Relaxed structures: InGaO3

One point defect at a time was put into InGaO3: Ga vacancy; In vacancy; Ga interstitial. The perfect cell has 30 atoms. Its lattice was held, and the atoms relaxed.

A neutral In vacancy in InGaO3 (P63/mmc), 30-atom cell, spin-polarized, relaxed in PBEsol (VASP):
{"group": "P-31m", "cell": {"a": 5.765, "c": 12.063}, "sites": [["Ga", "6k", 0, 0.332, 0.2491], ["In", "1a", 0, 0, 0], ["In", "2c", "1/3", "2/3", 0], ["In", "2d", "1/3", "2/3", 0.5], ["O", "2e", 0, 0, 0.2503], ["O", "4h", "1/3", "2/3", 0.2388], ["O", "6k", 0, 0.3315, 0.086], ["O", "6k", 0, 0.3736, 0.4049]]}

A neutral Ga interstitial in InGaO3 (P63/mmc), 30-atom cell, relaxed in PBEsol (VASP):
31
Lattice="4.993 2.8827 0 4.993 -2.8827 0 0 0 -12.0633" pbc="T T T"
In 6.517 -0.087 -11.953
In 9.841 -0.078 -11.953
O 6.629 1.905 -11.184
O 4.617 -0.892 -11.141
O 3.201 1.562 -11.141
Ga 3.305 -0.014 -10.038
O 5.127 -2.54 -9.213
O 7.022 -0.055 -9.213
O 4.749 0.82 -8.964
Ga 6.533 1.85 -8.913
Ga 5.491 -0.87 -8.623
Ga 8.649 -0.575 -8.623
O 6.511 1.837 -6.981
O 5.02 -1.053 -6.869
O 8.255 -0.891 -6.869
In 3.243 -0.049 -6.092
In 6.59 -0.013 -5.694
In 4.948 2.831 -5.694
O 3.265 -1.835 -4.907
O 4.8 0.85 -4.902
O 1.708 0.863 -4.907
O 6.563 -0.052 -3.2
O 4.901 2.827 -3.2
Ga 6.52 -1.951 -3
Ga 4.92 0.919 -2.995
Ga 8.227 0.857 -3
O 3.206 -0.071 -2.809
O 6.355 -1.89 -1.101
O 8.198 0.683 -1.101
O 5.004 0.967 -1.122
In 3.174 -0.089 -0.626
